Relaxed structures: W3MoS5Se3

One point defect at a time was put into W3MoS5Se3: S vacancy (site 3 of 5); Se-on-W antisite (site 2 of 3); Cu interstitial. The perfect cell has 36 atoms. Its lattice was held, and the atoms relaxed.

A neutral S vacancy (site 3 of 5) in W3MoS5Se3 (P3m1), 36-atom cell, relaxed in PBE+D3(BJ) (VASP):
{"group": "P31m", "cell": {"a": 5.542, "c": 24.742}, "sites": [["Mo", "3c", 0, 0.3357, 0.8751], ["S", "1a", 0, 0, 0.3083], ["S", "1a", 0, 0, 0.935], ["S", "2b", "1/3", "2/3", 0.3083], ["S", "2b", "1/3", "2/3", 0.8125], ["S", "2b", "1/3", "2/3", 0.9381], ["S", "3c", 0, 0.333, 0.6959], ["S", "3c", 0, 0.333, 0.0559], ["Se", "1a", 0, 0, 0.4407], ["Se", "2b", "1/3", "2/3", 0.4407], ["Se", "3c", 0, 0.3333, 0.5635], ["Se", "3c", 0, 0.3334, 0.1882], ["W", "1a", 0, 0, 0.1184], ["W", "1a", 0, 0, 0.6333], ["W", "2b", "1/3", "2/3", 0.1184], ["W", "2b", "1/3", "2/3", 0.6333], ["W", "3c", 0, 0.3333, 0.3709]]}

A neutral Se-on-W antisite (site 2 of 3) in W3MoS5Se3 (P3m1), 36-atom cell, spin-polarized, relaxed in PBE+D3(BJ) (VASP):
36
Lattice="-4.7995 -2.771 0 0 5.5419 0 0 0 -24.7418" pbc="T T T"
S -1.624 -0.913 -23.216
S -3.223 1.858 -23.216
S -0.024 1.858 -23.216
Mo -3.224 -1.836 -21.669
Mo -1.624 0.935 -21.669
Mo -0.024 3.706 -21.669
S -1.624 -0.913 -20.122
S -3.224 1.859 -20.121
S -0.024 1.858 -20.121
S -3.237 -1.828 -17.219
S -1.637 0.942 -17.219
S -0.038 3.714 -17.219
W -1.638 -0.905 -15.67
W -3.238 1.866 -15.674
W -0.038 1.867 -15.674
Se -3.238 -1.828 -13.945
Se -1.638 0.943 -13.945
Se -0.037 3.713 -13.942
Se -1.673 -0.884 -10.951
Se -0.064 1.735 -10.911
Se -3.137 1.954 -10.911
W -3.176 -1.772 -9.138
Se -4.333 0.652 -9.1
W -1.655 0.862 -9.138
S -1.663 -0.89 -7.563
S -0.065 1.677 -7.539
S -3.087 1.984 -7.539
Se -3.216 -1.838 -4.635
Se -1.619 0.929 -4.635
Se -0.018 3.702 -4.64
W -1.617 -0.917 -2.907
W -3.218 1.855 -2.908
W -0.018 1.855 -2.908
S -3.218 -1.84 -1.363
S -1.618 0.932 -1.363
S -0.018 3.702 -1.362

A neutral Cu interstitial in W3MoS5Se3 (P3m1), 36-atom cell, relaxed in PBE+D3(BJ) (VASP):
{"group": "P31m", "cell": {"a": 5.542, "c": 24.742}, "sites": [["Cu", "1a", 0, 0, 0.7704], ["Mo", "1a", 0, 0, 0.8799], ["Mo", "2b", "1/3", "2/3", 0.8813], ["S", "1a", 0, 0, 0.0561], ["S", "1a", 0, 0, 0.6838], ["S", "2b", "1/3", "2/3", 0.056], ["S", "2b", "1/3", "2/3", 0.6879], ["S", "3c", 0, 0.6511, 0.8173], ["S", "3c", 0, 0.6666, 0.3039], ["S", "3c", 0, 0.6695, 0.943], ["Se", "1a", 0, 0, 0.1882], ["Se", "1a", 0, 0, 0.5552], ["Se", "2b", "1/3", "2/3", 0.1882], ["Se", "2b", "1/3", "2/3", 0.5535], ["Se", "3c", 0, 0.6669, 0.4362], ["W", "1a", 0, 0, 0.3663], ["W", "2b", "1/3", "2/3", 0.3664], ["W", "3c", 0, 0.6593, 0.6242], ["W", "3c", 0, 0.6666, 0.1184]]}
